Crystal record: Dy3Fe2Si3 (Cmcm)

The starting structure is Materials Project mp-9442.

Method
VASP relaxed the atoms and the lattice in PBE, with PBE PAW potentials (Si, Fe_pv, Dy_3), a 520 eV cutoff, Gaussian smearing of 0.1 eV and 7×7×2 k-points along the computed cell's own vectors. The spins are collinear and spin–orbit coupling is left out, so no moment has an orbital part. An atom's moment is the part within a sphere round it, so the atoms' moments needn't add up to the cell's. In a test, a search of spin orders like the one below ended with antiparallel spins for three in four known antiferromagnets, and with parallel ones for seven in eight ferromagnets.

Computing times, on virtual CPUs of a shared Intel Xeon server
Method | k-points | Work | Runs | Total CPU time
PBE (VASP) | 7×7×2 | 1 cell of 16 atoms, relaxed | 4 | 3.4 h
A total includes any relaxation, mostly from another method's geometry, and further runs for band edges, spin states, other properties or references, whose cells and meshes can differ.

The 4f electrons of Dy are frozen in the core, as in Dy³⁺, so no computed moment includes theirs. By Hund's rules the free ion has 10 μB, from spin and orbit together, and a crystal's field can lower that. The PBE formation energy is against the pure elements, each relaxed by the same method, and has no fitted corrections. In a test on known compounds, such values lay typically 0.05 eV per atom from measured enthalpies, and over 0.18 in one case of ten. It doesn't show whether the crystal is stable against other compounds.

Structure
The crystal is orthorhombic (Cmcm). Its 16-atom cell in POSCAR format:
Dy3Fe2Si3
1.0
2.0398 -5.2609 0
2.0398 5.2609 0
0 0 13.5937
Si Fe Dy
6 4 6
Direct
0.8739 0.1261 0.54
0.1261 0.8739 0.46
0.1261 0.8739 0.04
0.8739 0.1261 0.96
0.8237 0.1763 0.25
0.1763 0.8237 0.75
0.2847 0.7153 0.9197
0.7153 0.2847 0.0803
0.7153 0.2847 0.4197
0.2847 0.7153 0.5803
0.5807 0.4193 0.6119
0.4193 0.5807 0.3881
0.4193 0.5807 0.1119
0.5807 0.4193 0.8881
0.1352 0.8648 0.25
0.8648 0.1352 0.75

Spin moments in μB, without the 4f electrons of Dy, in the same order of atoms:
PBE: 0.00 0.00 0.00 0.00 0.00 0.00 0.00 0.00 0.00 0.00 0.00 0.00 0.00 0.00 0.00 0.00

Results
Property | Method and value
Net spin moment of the 16-atom cell, without the 4f electrons of Dy | PBE gives 0.00 μB
Formation energy | PBE gives −0.664 eV/atom
Volume | PBE gives 18.23 Å³ per atom

In PBE the state given has no atom with a moment of 0.1 μB or more, and no gap or one of under 0.1 eV. Its spins started with sizes of 3 μB on Fe. The crystal was first relaxed from a start with parallel spins, and two other patterns of signs were then tried at that geometry. The first state is the one given. The nearest other had antiparallel spins that cancel, and lay within 1 meV per atom of Fe of it, above or below. So small a difference leaves the true order open. The relaxation kept the symmetry of the atoms and their starting spins. Any distortions of under 0.02 Å were then averaged out.